Crystal record: MgCd2Zn3O6 (Cm)

MgCd2Zn3O6 was built from MgZnO2 (R3m; itself made from ZnO by substitution) by replacing 66.7% of the Mg by Cd in an ordered pattern.

The geometry is from PBEsol (420 eV cutoff) under symmetry constraints. Single-point runs followed with the hybrid HSEsol. Values from the machine-learned potential SevenNet-l3i5 follow a separate relaxation.

Computing times, on virtual CPUs of a shared Intel Xeon (Granite Rapids) server
Method | k-points | One run
PBEsol | 5×6×6 | 2.4 min on 1 CPU
r2SCAN+D3(BJ)-ATM | 5×6×6 | 98 s on 1 CPU
HSEsol | 3×3×3 | 3 min on 2 CPUs
SevenNet-l3i5 | n/a | under 1 s on 1 CPU
One run is the wall time to compute the 12-atom cell from scratch, at fixed geometry with those k-points, plus any analysis of its bands, orbitals and charges, which differs between methods.

The crystal is monoclinic (Cm). Its primitive cell in extended XYZ format, in Å:
12
Lattice="0 -1.9124 5.47 0 5.7491 0.0043 -4.9987 2.8746 0.0022" pbc="T T T"
O -3.332 1.908 0.731
O -0.016 1.935 0.533
O -1.65 4.809 0.535
O -3.332 3.704 3.52
O -4.858 6.766 3.53
O -1.807 1.017 3.526
Cd -0.018 1.904 2.715
Cd -1.648 4.779 2.717
Mg -3.332 1.92 2.743
Zn -3.332 3.859 5.468
Zn -4.955 0.96 5.47
Zn -1.71 0.96 5.47

At 0 K, PBEsol finds no imaginary vibration at the zone centre. Its PBEsol energy of mixing from MgZnO2 and CdZnO2 in the R3m structure is −3 meV/atom.

Property | PBEsol | HSEsol | SevenNet-l3i5
Band gap (eV) | 0.49 | 1.99 | n/a
Formation energy (eV/atom) | −1.479 | n/a | −1.456
Volume per atom (Å³) | 13.10 | n/a | 13.82
Bulk modulus (GPa) | 123 | n/a | 113
Harmonic-mean electron mass (m_e) | 0.113 | n/a | n/a

In PBEsol the gap is direct in this ordered cell; the valence edge is mainly O p.